Relaxed structures: CuC2NH2Br

Biaxial strain was applied to CuC2NH2Br in the (010) plane. Positive strain is tensile. The atoms and the rest of the lattice relaxed, so that the only stress is the imposed one.

CuC2NH2Br (P-1), relaxed in r2SCAN+D3(BJ) (our DFT code):
{"group": "P-1", "cell": {"a": 3.785, "b": 6.898, "c": 7.728, "alpha": 109.03, "beta": 99.24, "gamma": 95.55}, "sites": [["Br", "2i", 0.2711, 0.3332, 0.6509], ["C", "2i", 0.1143, 0.8262, 0.0101], ["C", "2i", 0.1886, 0.0068, 0.1642], ["Cu", "2i", 0.1987, 0.4436, 0.3722], ["H", "2i", 0.2093, 0.6858, 0.0186], ["H", "2i", 0.3399, 0.0118, 0.2974], ["N", "2i", 0.0749, 0.1826, 0.1557]]}

CuC2NH2Br (P-1), relaxed in r2SCAN+D4 (our DFT code):
{"group": "P-1", "cell": {"a": 3.795, "b": 6.938, "c": 7.736, "alpha": 109.23, "beta": 99.13, "gamma": 95.25}, "sites": [["Br", "2i", 0.2734, 0.3359, 0.6515], ["C", "2i", 0.1124, 0.8267, 0.0101], ["C", "2i", 0.1872, 0.0068, 0.1639], ["Cu", "2i", 0.2001, 0.4423, 0.3714], ["H", "2i", 0.206, 0.6867, 0.0188], ["H", "2i", 0.3375, 0.0115, 0.2969], ["N", "2i", 0.0756, 0.1823, 0.1555]]}

CuC2NH2Br (P-1), relaxed in HSE06+D3(BJ) (our DFT code):
{"group": "P-1", "cell": {"a": 3.866, "b": 6.774, "c": 7.672, "alpha": 107.89, "beta": 98.99, "gamma": 94.97}, "sites": [["Br", "2i", 0.2716, 0.3269, 0.6469], ["C", "2i", 0.1167, 0.8245, 0.0116], ["C", "2i", 0.1934, 0.0073, 0.1622], ["Cu", "2i", 0.2023, 0.4513, 0.3677], ["H", "2i", 0.2143, 0.6827, 0.0215], ["H", "2i", 0.3485, 0.0124, 0.2941], ["N", "2i", 0.0769, 0.1832, 0.1507]]}

CuC2NH2Br (P-1), relaxed in rev-vdW-DF2 (CP2K):
{"group": "P-1", "cell": {"a": 3.809, "b": 6.988, "c": 7.816, "alpha": 109.65, "beta": 98.95, "gamma": 95.83}, "sites": [["Br", "2i", 0.2708, 0.3283, 0.6519], ["C", "2i", 0.1161, 0.8274, 0.0087], ["C", "2i", 0.1884, 0.0078, 0.1637], ["Cu", "2i", 0.1975, 0.444, 0.3744], ["H", "2i", 0.2134, 0.6878, 0.0164], ["H", "2i", 0.3399, 0.0133, 0.2967], ["N", "2i", 0.0735, 0.1837, 0.1576]]}

CuC2NH2Br (P-1), -2.4% biaxial strain in the (010) plane, relaxed in r2SCAN+D3(BJ) (our DFT code):
{"group": "P-1", "cell": {"a": 3.695, "b": 7.138, "c": 7.549, "alpha": 109.12, "beta": 99.24, "gamma": 95.02}, "sites": [["Br", "2i", 0.2752, 0.3435, 0.6613], ["C", "2i", 0.1146, 0.8331, 0.0163], ["C", "2i", 0.1916, 0.011, 0.17], ["Cu", "2i", 0.1998, 0.437, 0.3687], ["H", "2i", 0.2092, 0.6981, 0.0296], ["H", "2i", 0.3453, 0.0195, 0.3078], ["N", "2i", 0.0777, 0.1799, 0.1553]]}

CuC2NH2Br (P-1), -2.4% biaxial strain in the (010) plane, relaxed in rVV10 (our DFT code):
{"group": "P-1", "cell": {"a": 3.759, "b": 7.195, "c": 7.51, "alpha": 109.21, "beta": 97.82, "gamma": 93.65}, "sites": [["Br", "2i", 0.2785, 0.3357, 0.6622], ["C", "2i", 0.1142, 0.8323, 0.0169], ["C", "2i", 0.1961, 0.011, 0.1678], ["Cu", "2i", 0.211, 0.4399, 0.3625], ["H", "2i", 0.2095, 0.697, 0.0306], ["H", "2i", 0.3526, 0.0192, 0.304], ["N", "2i", 0.083, 0.1811, 0.1528]]}

CuC2NH2Br (P-1), -2.4% biaxial strain in the (010) plane, relaxed in r2SCAN+D4 (our DFT code):
{"group": "P-1", "cell": {"a": 3.704, "b": 7.172, "c": 7.566, "alpha": 109.28, "beta": 99.25, "gamma": 94.8}, "sites": [["Br", "2i", 0.2777, 0.3461, 0.6619], ["C", "2i", 0.1125, 0.8335, 0.0163], ["C", "2i", 0.1891, 0.0108, 0.1699], ["Cu", "2i", 0.1997, 0.4359, 0.3682], ["H", "2i", 0.2056, 0.6989, 0.03], ["H", "2i", 0.3409, 0.019, 0.3076], ["N", "2i", 0.0774, 0.1794, 0.1552]]}

CuC2NH2Br (P-1), -2.4% biaxial strain in the (010) plane, relaxed in HSE06+D3(BJ) (our DFT code):
{"group": "P-1", "cell": {"a": 3.774, "b": 7.036, "c": 7.497, "alpha": 107.99, "beta": 99.24, "gamma": 94.6}, "sites": [["Br", "2i", 0.2751, 0.3381, 0.6574], ["C", "2i", 0.1169, 0.8324, 0.0186], ["C", "2i", 0.1949, 0.0119, 0.1688], ["Cu", "2i", 0.2017, 0.4437, 0.3638], ["H", "2i", 0.2143, 0.6968, 0.0341], ["H", "2i", 0.3512, 0.0209, 0.3061], ["N", "2i", 0.0781, 0.1799, 0.1503]]}

CuC2NH2Br (P-1), -2.4% biaxial strain in the (010) plane, relaxed in rev-vdW-DF2 (CP2K):
{"group": "P-1", "cell": {"a": 3.717, "b": 7.254, "c": 7.622, "alpha": 109.55, "beta": 98.93, "gamma": 95.11}, "sites": [["Br", "2i", 0.2759, 0.3401, 0.6622], ["C", "2i", 0.1163, 0.8351, 0.0166], ["C", "2i", 0.1913, 0.0126, 0.17], ["Cu", "2i", 0.1968, 0.4363, 0.3675], ["H", "2i", 0.2132, 0.7017, 0.0303], ["H", "2i", 0.3449, 0.022, 0.3081], ["N", "2i", 0.0762, 0.1806, 0.1559]]}

CuC2NH2Br (P-1), -1.2% biaxial strain in the (010) plane, relaxed in r2SCAN+D3(BJ) (our DFT code):
{"group": "P-1", "cell": {"a": 3.74, "b": 7.011, "c": 7.642, "alpha": 109.06, "beta": 99.25, "gamma": 95.28}, "sites": [["Br", "2i", 0.2731, 0.3379, 0.6558], ["C", "2i", 0.1143, 0.8294, 0.0131], ["C", "2i", 0.19, 0.0088, 0.167], ["Cu", "2i", 0.1996, 0.4404, 0.3705], ["H", "2i", 0.209, 0.6916, 0.0239], ["H", "2i", 0.3425, 0.0154, 0.3024], ["N", "2i", 0.0764, 0.1813, 0.1555]]}

CuC2NH2Br (P-1), -1.2% biaxial strain in the (010) plane, relaxed in rVV10 (our DFT code):
{"group": "P-1", "cell": {"a": 3.805, "b": 7.061, "c": 7.602, "alpha": 109.05, "beta": 97.82, "gamma": 94.13}, "sites": [["Br", "2i", 0.2749, 0.3294, 0.6562], ["C", "2i", 0.1145, 0.8288, 0.0138], ["C", "2i", 0.1946, 0.0092, 0.1649], ["Cu", "2i", 0.2101, 0.4439, 0.3639], ["H", "2i", 0.21, 0.6907, 0.0252], ["H", "2i", 0.35, 0.0158, 0.2987], ["N", "2i", 0.0813, 0.1828, 0.153]]}

CuC2NH2Br (P-1), -1.2% biaxial strain in the (010) plane, relaxed in r2SCAN+D4 (our DFT code):
{"group": "P-1", "cell": {"a": 3.75, "b": 7.047, "c": 7.658, "alpha": 109.23, "beta": 99.25, "gamma": 95.08}, "sites": [["Br", "2i", 0.2753, 0.3406, 0.6563], ["C", "2i", 0.1124, 0.83, 0.0131], ["C", "2i", 0.1878, 0.0087, 0.1669], ["Cu", "2i", 0.1996, 0.4392, 0.37], ["H", "2i", 0.2057, 0.6926, 0.0243], ["H", "2i", 0.3384, 0.015, 0.3022], ["N", "2i", 0.0761, 0.1809, 0.1554]]}

CuC2NH2Br (P-1), -1.2% biaxial strain in the (010) plane, relaxed in HSE06+D3(BJ) (our DFT code):
{"group": "P-1", "cell": {"a": 3.82, "b": 6.898, "c": 7.59, "alpha": 107.88, "beta": 99.25, "gamma": 94.89}, "sites": [["Br", "2i", 0.273, 0.3321, 0.6519], ["C", "2i", 0.1174, 0.8286, 0.0152], ["C", "2i", 0.1943, 0.0098, 0.1656], ["Cu", "2i", 0.2012, 0.4477, 0.366], ["H", "2i", 0.2153, 0.69, 0.028], ["H", "2i", 0.35, 0.017, 0.3003], ["N", "2i", 0.0771, 0.1816, 0.1506]]}

CuC2NH2Br (P-1), -1.2% biaxial strain in the (010) plane, relaxed in rev-vdW-DF2 (CP2K):
{"group": "P-1", "cell": {"a": 3.763, "b": 7.141, "c": 7.714, "alpha": 109.32, "beta": 98.94, "gamma": 95.64}, "sites": [["Br", "2i", 0.2772, 0.3392, 0.661], ["C", "2i", 0.1149, 0.8315, 0.0124], ["C", "2i", 0.1865, 0.0085, 0.167], ["Cu", "2i", 0.1925, 0.4349, 0.3723], ["H", "2i", 0.2107, 0.6951, 0.0228], ["H", "2i", 0.3364, 0.0147, 0.3028], ["N", "2i", 0.0728, 0.1801, 0.1572]]}

CuC2NH2Br (P-1), +1.2% biaxial strain in the (010) plane, relaxed in r2SCAN+D3(BJ) (our DFT code):
{"group": "P-1", "cell": {"a": 3.832, "b": 6.785, "c": 7.826, "alpha": 109.07, "beta": 99.26, "gamma": 95.85}, "sites": [["Br", "2i", 0.2704, 0.3287, 0.646], ["C", "2i", 0.1145, 0.8229, 0.0068], ["C", "2i", 0.1865, 0.0045, 0.1613], ["Cu", "2i", 0.198, 0.4463, 0.374], ["H", "2i", 0.2098, 0.6798, 0.0125], ["H", "2i", 0.3361, 0.0075, 0.2921], ["N", "2i", 0.0727, 0.1837, 0.1562]]}

CuC2NH2Br (P-1), +1.2% biaxial strain in the (010) plane, relaxed in rVV10 (our DFT code):
{"group": "P-1", "cell": {"a": 3.897, "b": 6.802, "c": 7.786, "alpha": 108.79, "beta": 97.81, "gamma": 94.98}, "sites": [["Br", "2i", 0.2711, 0.318, 0.6453], ["C", "2i", 0.1155, 0.8217, 0.0073], ["C", "2i", 0.1917, 0.0049, 0.1591], ["Cu", "2i", 0.2057, 0.4507, 0.3675], ["H", "2i", 0.212, 0.678, 0.0135], ["H", "2i", 0.345, 0.008, 0.2881], ["N", "2i", 0.0774, 0.1857, 0.1538]]}

CuC2NH2Br (P-1), +1.2% biaxial strain in the (010) plane, relaxed in r2SCAN+D4 (our DFT code):
{"group": "P-1", "cell": {"a": 3.841, "b": 6.823, "c": 7.843, "alpha": 109.25, "beta": 99.26, "gamma": 95.64}, "sites": [["Br", "2i", 0.2725, 0.3315, 0.6465], ["C", "2i", 0.1127, 0.8235, 0.0069], ["C", "2i", 0.1844, 0.0044, 0.1612], ["Cu", "2i", 0.1979, 0.445, 0.3733], ["H", "2i", 0.2068, 0.6809, 0.0129], ["H", "2i", 0.3324, 0.0072, 0.2919], ["N", "2i", 0.0725, 0.1832, 0.1561]]}

CuC2NH2Br (P-1), +1.2% biaxial strain in the (010) plane, relaxed in HSE06+D3(BJ) (our DFT code):
{"group": "P-1", "cell": {"a": 3.913, "b": 6.655, "c": 7.775, "alpha": 107.83, "beta": 99.25, "gamma": 95.4}, "sites": [["Br", "2i", 0.2707, 0.3226, 0.6426], ["C", "2i", 0.1174, 0.8215, 0.0086], ["C", "2i", 0.1913, 0.0053, 0.1598], ["Cu", "2i", 0.1999, 0.4546, 0.37], ["H", "2i", 0.2157, 0.6772, 0.0161], ["H", "2i", 0.3449, 0.0087, 0.2897], ["N", "2i", 0.0741, 0.1844, 0.1514]]}

CuC2NH2Br (P-1), +1.2% biaxial strain in the (010) plane, relaxed in rev-vdW-DF2 (CP2K):
{"group": "P-1", "cell": {"a": 3.855, "b": 6.854, "c": 7.901, "alpha": 109.43, "beta": 98.95, "gamma": 96.02}, "sites": [["Br", "2i", 0.271, 0.3199, 0.6432], ["C", "2i", 0.1188, 0.8248, 0.0073], ["C", "2i", 0.1882, 0.0072, 0.1612], ["Cu", "2i", 0.1917, 0.4497, 0.3713], ["H", "2i", 0.2186, 0.6832, 0.0139], ["H", "2i", 0.3398, 0.0122, 0.2921], ["N", "2i", 0.0705, 0.1858, 0.1565]]}

CuC2NH2Br (P-1), +2.4% biaxial strain in the (010) plane, relaxed in r2SCAN+D3(BJ) (our DFT code):
{"group": "P-1", "cell": {"a": 3.876, "b": 6.683, "c": 7.918, "alpha": 109.17, "beta": 99.25, "gamma": 96.0}, "sites": [["Br", "2i", 0.2703, 0.3249, 0.6416], ["C", "2i", 0.1148, 0.8197, 0.0035], ["C", "2i", 0.185, 0.0022, 0.1585], ["Cu", "2i", 0.1972, 0.4488, 0.3755], ["H", "2i", 0.2105, 0.6741, 0.0066], ["H", "2i", 0.3335, 0.0033, 0.287], ["N", "2i", 0.0709, 0.1846, 0.1566]]}

CuC2NH2Br (P-1), +2.4% biaxial strain in the (010) plane, relaxed in rVV10 (our DFT code):
{"group": "P-1", "cell": {"a": 3.943, "b": 6.677, "c": 7.878, "alpha": 108.62, "beta": 97.79, "gamma": 95.28}, "sites": [["Br", "2i", 0.2717, 0.3129, 0.6398], ["C", "2i", 0.1163, 0.8184, 0.0045], ["C", "2i", 0.1898, 0.0026, 0.1564], ["Cu", "2i", 0.2015, 0.4536, 0.3679], ["H", "2i", 0.2134, 0.672, 0.0084], ["H", "2i", 0.3418, 0.0039, 0.2831], ["N", "2i", 0.0748, 0.1869, 0.1539]]}

CuC2NH2Br (P-1), +2.4% biaxial strain in the (010) plane, relaxed in r2SCAN+D4 (our DFT code):
{"group": "P-1", "cell": {"a": 3.886, "b": 6.724, "c": 7.935, "alpha": 109.34, "beta": 99.25, "gamma": 95.84}, "sites": [["Br", "2i", 0.2725, 0.3281, 0.6423], ["C", "2i", 0.1132, 0.8205, 0.0036], ["C", "2i", 0.1828, 0.0021, 0.1584], ["Cu", "2i", 0.1965, 0.4473, 0.3748], ["H", "2i", 0.2078, 0.6755, 0.0069], ["H", "2i", 0.3296, 0.003, 0.2868], ["N", "2i", 0.0704, 0.1839, 0.1566]]}

CuC2NH2Br (P-1), +2.4% biaxial strain in the (010) plane, relaxed in HSE06+D3(BJ) (our DFT code):
{"group": "P-1", "cell": {"a": 3.959, "b": 6.544, "c": 7.867, "alpha": 107.84, "beta": 99.24, "gamma": 95.76}, "sites": [["Br", "2i", 0.2702, 0.3187, 0.6386], ["C", "2i", 0.1187, 0.8186, 0.0053], ["C", "2i", 0.1902, 0.0034, 0.1571], ["Cu", "2i", 0.1979, 0.4576, 0.372], ["H", "2i", 0.2182, 0.6719, 0.01], ["H", "2i", 0.343, 0.0052, 0.2847], ["N", "2i", 0.0718, 0.1854, 0.1519]]}

CuC2NH2Br (P-1), +2.4% biaxial strain in the (010) plane, relaxed in rev-vdW-DF2 (CP2K):
{"group": "P-1", "cell": {"a": 3.9, "b": 6.754, "c": 7.993, "alpha": 109.42, "beta": 98.95, "gamma": 96.08}, "sites": [["Br", "2i", 0.2715, 0.3165, 0.6386], ["C", "2i", 0.1197, 0.8218, 0.0042], ["C", "2i", 0.1873, 0.0047, 0.1582], ["Cu", "2i", 0.1908, 0.4512, 0.3718], ["H", "2i", 0.2203, 0.6778, 0.0082], ["H", "2i", 0.3384, 0.0077, 0.2866], ["N", "2i", 0.0689, 0.1864, 0.1567]]}

CuC2NH2Br (P-1), +2.4% biaxial strain in the (010) plane, other dimensions held, relaxed in r2SCAN+D3(BJ) (our DFT code):
{"group": "P-1", "cell": {"a": 3.877, "b": 6.913, "c": 7.92, "alpha": 109.44, "beta": 99.26, "gamma": 95.67}, "sites": [["Br", "2i", 0.2776, 0.3397, 0.6479], ["C", "2i", 0.1092, 0.8251, 0.0066], ["C", "2i", 0.1778, 0.0035, 0.1605], ["Cu", "2i", 0.1933, 0.4404, 0.3723], ["H", "2i", 0.2, 0.6838, 0.0125], ["H", "2i", 0.3203, 0.0055, 0.2905], ["N", "2i", 0.0695, 0.1809, 0.1558]]}

CuC2NH2Br (P-1), +2.4% biaxial strain in the (010) plane, other dimensions held, relaxed in rVV10 (our DFT code):
{"group": "P-1", "cell": {"a": 3.943, "b": 6.946, "c": 7.879, "alpha": 109.33, "beta": 97.81, "gamma": 94.61}, "sites": [["Br", "2i", 0.2828, 0.3292, 0.6465], ["C", "2i", 0.1102, 0.8245, 0.0081], ["C", "2i", 0.1826, 0.005, 0.1591], ["Cu", "2i", 0.1964, 0.4452, 0.365], ["H", "2i", 0.2022, 0.6831, 0.0152], ["H", "2i", 0.3283, 0.0079, 0.288], ["N", "2i", 0.0736, 0.1832, 0.1531]]}

CuC2NH2Br (P-1), +2.4% biaxial strain in the (010) plane, other dimensions held, relaxed in r2SCAN+D4 (our DFT code):
{"group": "P-1", "cell": {"a": 3.887, "b": 6.952, "c": 7.937, "alpha": 109.63, "beta": 99.26, "gamma": 95.43}, "sites": [["Br", "2i", 0.2794, 0.3423, 0.648], ["C", "2i", 0.1074, 0.8257, 0.0067], ["C", "2i", 0.1766, 0.0037, 0.1603], ["Cu", "2i", 0.1934, 0.4393, 0.3715], ["H", "2i", 0.197, 0.6849, 0.0129], ["H", "2i", 0.3182, 0.0056, 0.2902], ["N", "2i", 0.07, 0.1806, 0.1556]]}

CuC2NH2Br (P-1), +2.4% biaxial strain in the (010) plane, other dimensions held, relaxed in HSE06+D3(BJ) (our DFT code):
{"group": "P-1", "cell": {"a": 3.96, "b": 6.794, "c": 7.867, "alpha": 108.25, "beta": 99.25, "gamma": 95.29}, "sites": [["Br", "2i", 0.2775, 0.3342, 0.6451], ["C", "2i", 0.113, 0.8243, 0.0085], ["C", "2i", 0.1833, 0.0049, 0.1593], ["Cu", "2i", 0.1947, 0.4488, 0.3686], ["H", "2i", 0.2076, 0.6823, 0.016], ["H", "2i", 0.3303, 0.0076, 0.2887], ["N", "2i", 0.0706, 0.1813, 0.1511]]}

CuC2NH2Br (P-1), +2.4% biaxial strain in the (010) plane, other dimensions held, relaxed in rev-vdW-DF2 (CP2K):
{"group": "P-1", "cell": {"a": 3.901, "b": 7.015, "c": 7.995, "alpha": 110.0, "beta": 98.95, "gamma": 95.88}, "sites": [["Br", "2i", 0.2783, 0.3341, 0.6473], ["C", "2i", 0.112, 0.8272, 0.0067], ["C", "2i", 0.1785, 0.0059, 0.1606], ["Cu", "2i", 0.1892, 0.4413, 0.3716], ["H", "2i", 0.2059, 0.6874, 0.0128], ["H", "2i", 0.3219, 0.0095, 0.2909], ["N", "2i", 0.0678, 0.1822, 0.1567]]}
